Computed properties of Pb2ZrSiO6 (P4mm)

This crystal was modelled from Pb2TiSnO6 (P4mm; itself made from PbTiO3 by substitution) by replacing Ti by Hf, then replacing Hf by Zr, then replacing Sn by Si.

We optimised the atoms and lattice with plane-wave PBEsol in VASP, keeping the symmetry. For comparison we relaxed it with the machine-learned potential MACE-MPA-0.

Computing times, on virtual CPUs of a shared server
Method | k-points | One run
PBEsol (VASP) | 8×8×4 | 2.5 min on 1 CPU
MACE-MPA-0 | n/a | under 1 s on 1 CPU
One run is the wall time to compute the 10-atom cell from scratch, at fixed geometry with those k-points, plus any analysis of its bands, orbitals and charges, which differs between methods.

A machine-learned potential finds that this structure, once disturbed, distorts and gains at least 115 meV per atom. Spin-orbit coupling is left out of the properties listed below, though the crystal holds Pb.

The crystal is tetragonal (P4mm). Its primitive cell in fractional coordinates:
a, b, c = 3.995, 3.995, 7.743 Å; α, β, γ = 90°, 90°, 90°
O 0 0.5 0.2444
O 0.5 0 0.2444
O 0.5 0.5 0.549
O 0 0.5 0.7593
O 0.5 0 0.7593
O 0.5 0.5 0.9876
Zr 0.5 0.5 0.2825
Si 0.5 0.5 0.7729
Pb 0 0 0.0232
Pb 0 0 0.5676

Zr has 6 O at 2.02 to 2.28 Å; Si has 6 O at 1.66 to 2.00 Å.

Property | Method and value
Band gap (eV) | PBEsol gives 2.05
Formation energy (eV/atom) | PBEsol gives −2.245, MACE-MPA-0 gives −2.249
Volume per atom (Å³) | PBEsol gives 12.36, MACE-MPA-0 gives 13.01
Harmonic-mean electron mass (m_e) | PBEsol gives 0.254
Harmonic-mean hole mass (m_e) | PBEsol gives 0.56

In PBEsol the gap is direct; the valence edge is mainly O p and Pb s; the conduction edge is mainly Pb p.

At 0 K, MACE-MPA-0 finds it unstable, with imaginary vibration at the zone centre (down to 420i cm⁻¹).